Computed properties of Zr3Fe2Co (P4/mmm)

Zr3Fe2Co was built from Zr3Fe2Rh (P4/mmm) by replacing Rh by Co.

Method
The geometry is from PBEsol (VASP, 500 eV cutoff) under symmetry constraints. Single-point runs followed with r2SCAN (Quantum ESPRESSO). Values from the machine-learned potential SevenNet-l3i5 follow a separate relaxation.

Computing times, on virtual CPUs of a shared AMD EPYC server
Method | k-points | One run
PBEsol (VASP) | 11×11×4 | not given
r2SCAN (Quantum ESPRESSO) | 11×11×4 | 9.7 min on 16 CPUs
SevenNet-l3i5 | n/a | under 1 s on 1 CPU
PBEsol+DMFT (w2dynamics) | 14×14×4 | not given
One run is the wall time to compute the 6-atom cell from scratch, at fixed geometry with those k-points, plus any analysis of its bands, orbitals and charges, which differs between methods. DMFT's k-points and times are for primitive cells, which can have fewer atoms, and one run covers its bands and all the iterations of its loop.

The anisotropy is the energy with the spins across an axis, as a mean over such directions, less that with them along it. Here that axis is the crystal's main axis of symmetry. It is the spin-orbit part alone, with no dipolar or shape energy, for a perfectly ordered crystal at 0 K, from the magnetic force theorem on a finer k-mesh than the one listed (in the first method, 21×21×7). In tests on 17 metals, PBEsol gave the measured sign for 16, but came within a factor of two for only 10. Bulk Zr3Fe2Co was computed with parallel spins. At its relaxed geometry under PBEsol, one antiparallel start ends within 15 meV per magnetic atom, so the true order is left open.

Structure
The crystal is tetragonal, P4/mmm (No. 123), with a = 3.134 Å, c = 9.371 Å. Its sites are Fe 2h (1/2, 1/2, 0.168); Zr 1a (0, 0, 0), 2g (0, 0, 0.333); Co 1d (1/2, 1/2, 1/2).

Properties
Property | Method and value
Formation energy (eV/atom) | PBEsol gives −0.268, SevenNet-l3i5 gives −0.255
Spin moment per atom (μB) | PBEsol gives 0.13, r2SCAN gives 0.39
Volume per atom (Å³) | PBEsol gives 15.34, SevenNet-l3i5 gives 16.13
Magnetocrystalline anisotropy (positive for an easy axis), in meV/atom | PBEsol gives 0.001

It has no band gap in PBEsol, and the states at the Fermi level are mainly Fe d and Co d. LDA in the program GPAW has no result, as it didn't converge within the allowed steps. Dynamical mean-field theory (PBEsol+DMFT in w2dynamics; U = 7.3 eV and J = 0.88 eV on Co d; U = 6.6 eV and J = 0.82 eV on Fe d) describes the paramagnet at 600 K. Such results depend on U and J. The paramagnet is a Fermi liquid. It has a mass enhancement of 1.6 and no large unscreened d moment.

Stability
At 0 K, PBEsol finds no imaginary vibration at the zone centre.